Relaxed structures: Zr2Pt9Sn

One point defect at a time was put into Zr2Pt9Sn: Pt vacancy (site 2 of 4); Sn-on-Pt antisite (site 2 of 4). The perfect cell has 24 atoms. Its lattice was held, and the atoms relaxed.

A neutral Pt vacancy (site 2 of 4) in Zr2Pt9Sn (P4/mmm), 24-atom cell, relaxed in r2SCAN:
{"group": "Fmmm", "cell": {"a": 8.043, "b": 8.043, "c": 24.176}, "sites": [["Pt", "4a", 0, 0, 0], ["Pt", "8d", 0.25, 0, 0.25], ["Pt", "8e", 0.25, 0.25, 0], ["Pt", "8i", 0, 0, 0.1644], ["Pt", "8i", 0, 0, 0.3367], ["Pt", "16j", 0.25, 0.25, 0.1636], ["Pt", "16n", 0.2492, 0, 0.418], ["Sn", "8c", 0, 0.25, 0.25], ["Zr", "16m", 0, 0.2437, 0.4184]]}

A neutral Pt vacancy (site 2 of 4) in Zr2Pt9Sn (P4/mmm), 24-atom cell, relaxed in PBEsol:
{"group": "Fmmm", "cell": {"a": 7.995, "b": 7.995, "c": 24.041}, "sites": [["Pt", "4a", 0, 0, 0], ["Pt", "8d", 0.25, 0, 0.25], ["Pt", "8e", 0.25, 0.25, 0], ["Pt", "8i", 0, 0, 0.1642], ["Pt", "8i", 0, 0, 0.3368], ["Pt", "16j", 0.25, 0.25, 0.1634], ["Pt", "16n", 0.25, 0, 0.418], ["Sn", "8c", 0, 0.25, 0.25], ["Zr", "16m", 0, 0.2434, 0.4187]]}

A neutral Sn-on-Pt antisite (site 2 of 4) in Zr2Pt9Sn (P4/mmm), 24-atom cell, relaxed in r2SCAN:
{"group": "Fmmm", "cell": {"a": 8.043, "b": 8.043, "c": 24.176}, "sites": [["Pt", "4a", 0, 0, 0], ["Pt", "8d", 0.25, 0, 0.25], ["Pt", "8e", 0.25, 0.25, 0], ["Pt", "8i", 0, 0, 0.1665], ["Pt", "8i", 0, 0, 0.335], ["Pt", "16j", 0.25, 0.25, 0.166], ["Pt", "16n", 0.2463, 0, 0.4153], ["Sn", "4b", 0, 0, 0.5], ["Sn", "8c", 0, 0.25, 0.25], ["Zr", "16m", 0, 0.2389, 0.0867]]}

A neutral Sn-on-Pt antisite (site 2 of 4) in Zr2Pt9Sn (P4/mmm), 24-atom cell, relaxed in PBEsol:
{"group": "Fmmm", "cell": {"a": 7.995, "b": 7.995, "c": 24.041}, "sites": [["Pt", "4a", 0, 0, 0], ["Pt", "8d", 0.25, 0, 0.25], ["Pt", "8e", 0.25, 0.25, 0], ["Pt", "8i", 0, 0, 0.1662], ["Pt", "8i", 0, 0, 0.3351], ["Pt", "16j", 0.25, 0.25, 0.1659], ["Pt", "16n", 0.2473, 0, 0.4152], ["Sn", "4b", 0, 0, 0.5], ["Sn", "8c", 0, 0.25, 0.25], ["Zr", "16m", 0, 0.2399, 0.0864]]}
